Relaxed structures: MnV2O4

In MnV2O4, one Mn atom in 4 was replaced by Cr, Cu or In. All runs used one cell of 28 atoms, in which the atoms and the lattice relaxed.

MnV2O4 (I41/amd), spin-polarized, not the ground state, relaxed in r2SCAN:
{"group": "I4_1/amd", "origin": 2, "cell": {"a": 6.003, "c": 8.487}, "sites": [["Mn", "4b", 0, 0.25, 0.375], ["O", "16h", 0, 0.0238, 0.7618], ["V", "8c", 0, 0, 0]]}

MnV2O4 (I41/amd), spin-polarized, not the ground state, relaxed in PBEsol:
{"group": "I4_1/amd", "origin": 2, "cell": {"a": 5.94, "c": 8.399}, "sites": [["Mn", "4b", 0, 0.25, 0.375], ["O", "16h", 0, 0.022, 0.761], ["V", "8c", 0, 0, 0]]}

Cr substituting for Mn in MnV2O4 (I41/amd), 1 in 4, spin-polarized, not the ground state, relaxed in r2SCAN:
{"group": "P-4m2", "cell": {"a": 6.185, "c": 7.881}, "sites": [["Cr", "1b", 0.5, 0.5, 0], ["Mn", "1d", 0, 0, 0.5], ["Mn", "2g", 0, 0.5, 0.7483], ["O", "4j", 0, 0.2138, 0.8739], ["O", "4j", 0, 0.2855, 0.3765], ["O", "4k", 0.2146, 0.5, 0.1131], ["O", "4k", 0.2854, 0.5, 0.6232], ["V", "4j", 0, 0.2499, 0.1273], ["V", "4k", 0.2499, 0.5, 0.3675]]}

Cr substituting for Mn in MnV2O4 (I41/amd), 1 in 4, spin-polarized, not the ground state, relaxed in PBEsol:
{"group": "P-4m2", "cell": {"a": 6.122, "c": 7.802}, "sites": [["Cr", "1b", 0.5, 0.5, 0], ["Mn", "1d", 0, 0, 0.5], ["Mn", "2g", 0, 0.5, 0.7478], ["O", "4j", 0, 0.2149, 0.8727], ["O", "4j", 0, 0.2846, 0.3799], ["O", "4k", 0.2148, 0.5, 0.1124], ["O", "4k", 0.2859, 0.5, 0.6243], ["V", "4j", 0, 0.2498, 0.1281], ["V", "4k", 0.249, 0.5, 0.3671]]}

Cu substituting for Mn in MnV2O4 (I41/amd), 1 in 4, spin-polarized, not the ground state, relaxed in r2SCAN:
{"group": "P-4m2", "cell": {"a": 5.944, "c": 8.528}, "sites": [["Cu", "1b", 0.5, 0.5, 0], ["Mn", "1d", 0, 0, 0.5], ["Mn", "2g", 0, 0.5, 0.7544], ["O", "4j", 0, 0.2234, 0.8873], ["O", "4j", 0, 0.2756, 0.362], ["O", "4k", 0.2306, 0.5, 0.1386], ["O", "4k", 0.2698, 0.5, 0.6109], ["V", "4j", 0, 0.2589, 0.1231], ["V", "4k", 0.2544, 0.5, 0.3723]]}

Cu substituting for Mn in MnV2O4 (I41/amd), 1 in 4, spin-polarized, not the ground state, relaxed in PBEsol:
{"group": "P-4m2", "cell": {"a": 5.906, "c": 8.347}, "sites": [["Cu", "1b", 0.5, 0.5, 0], ["Mn", "1d", 0, 0, 0.5], ["Mn", "2g", 0, 0.5, 0.7564], ["O", "4j", 0, 0.2219, 0.8873], ["O", "4j", 0, 0.2735, 0.3659], ["O", "4k", 0.2332, 0.5, 0.1351], ["O", "4k", 0.27, 0.5, 0.6125], ["V", "4j", 0, 0.2616, 0.1271], ["V", "4k", 0.2523, 0.5, 0.3706]]}

In substituting for Mn in MnV2O4 (I41/amd), 1 in 4, spin-polarized, not the ground state, relaxed in r2SCAN:
{"group": "P-4m2", "cell": {"a": 6.084, "c": 8.422}, "sites": [["In", "1b", 0.5, 0.5, 0], ["Mn", "1d", 0, 0, 0.5], ["Mn", "2g", 0, 0.5, 0.7506], ["O", "4j", 0, 0.2269, 0.8868], ["O", "4j", 0, 0.2787, 0.3709], ["O", "4k", 0.2209, 0.5, 0.1406], ["O", "4k", 0.2787, 0.5, 0.62], ["V", "4j", 0, 0.2422, 0.13], ["V", "4k", 0.2489, 0.5, 0.3842]]}

In substituting for Mn in MnV2O4 (I41/amd), 1 in 4, spin-polarized, not the ground state, relaxed in PBEsol:
{"group": "P-4m2", "cell": {"a": 5.923, "c": 8.61}, "sites": [["In", "1b", 0.5, 0.5, 0], ["Mn", "1d", 0, 0, 0.5], ["Mn", "2g", 0, 0.5, 0.7495], ["O", "4j", 0, 0.237, 0.8937], ["O", "4j", 0, 0.2664, 0.3639], ["O", "4k", 0.2193, 0.5, 0.1471], ["O", "4k", 0.2723, 0.5, 0.6152], ["V", "4j", 0, 0.2369, 0.1311], ["V", "4k", 0.245, 0.5, 0.3836]]}
